Relaxed structures: HfZrSi2

The amount of W in HfZrSi2 was varied, by putting it in place of one Hf atom in cells of 32 and 16 atoms. In each cell the atoms and the lattice relaxed.

W substituting for Hf in HfZrSi2 (Pmc21), 12.5% W, relaxed in PBEsol (VASP):
32
Lattice="-6.8343 0 -5.2062 6.8534 0 -5.2315 -0.0096 -7.5133 5.2188" pbc="T T T"
Si -0.278 -0.926 -8.55
Hf 2.239 -0.941 -7.188
Si 0.309 -2.809 -7.103
Si -3.15 -2.843 -5.96
Hf -1.191 -4.696 -5.879
Hf -1.194 -0.936 -5.878
Zr 1.217 -6.573 -4.563
Zr 1.217 -2.818 -4.563
Si -3.706 -0.947 -4.501
Si 3.138 -0.931 -4.514
Si 3.106 -4.696 -4.428
Zr -2.211 -6.553 -3.273
Si -0.259 -4.696 -3.325
Zr -2.211 -2.839 -3.273
Zr 4.622 -2.821 -3.266
Si -0.287 -0.953 -3.331
Hf 2.229 -0.938 -1.969
Si 0.339 -6.545 -1.881
Hf -4.624 -4.696 -1.94
W 2.213 -4.696 -1.945
Si 0.339 -2.847 -1.881
Si 3.684 -6.548 -0.754
Si -3.125 -6.565 -0.717
Si -3.125 -2.826 -0.717
Hf -1.203 -0.942 -0.659
Hf -1.19 -4.696 -0.636
Zr 1.195 -6.573 0.652
Si 3.108 -4.696 0.687
Zr 1.195 -2.818 0.652
Si -0.298 -4.696 1.9
Zr -2.232 -6.571 1.966
Si 0.29 -6.582 3.334

W substituting for Hf in HfZrSi2 (Pmc21), 25% W, relaxed in PBEsol (VASP):
16
Lattice="-0.0213 3.7546 5.1926 -0.0213 -3.7546 5.1926 6.7979 0 -0.0281" pbc="T T T"
Si 6.509 -0.939 1.867
Zr 4.583 0.939 1.919
Hf 2.195 -0.939 3.228
Si 0.319 0.964 3.316
Si 3.641 -2.836 4.441
Si 3.641 0.959 4.441
Hf 5.576 -0.939 4.51
Hf 5.592 2.816 4.523
Zr 1.171 -2.823 5.845
Zr 1.171 0.946 5.845
Si 3.051 -0.939 5.943
Si 3.071 2.816 5.87
Si 6.496 -0.939 7.048
Zr 4.561 0.938 7.112
W 2.167 -0.939 8.442
Si 0.298 0.913 8.508
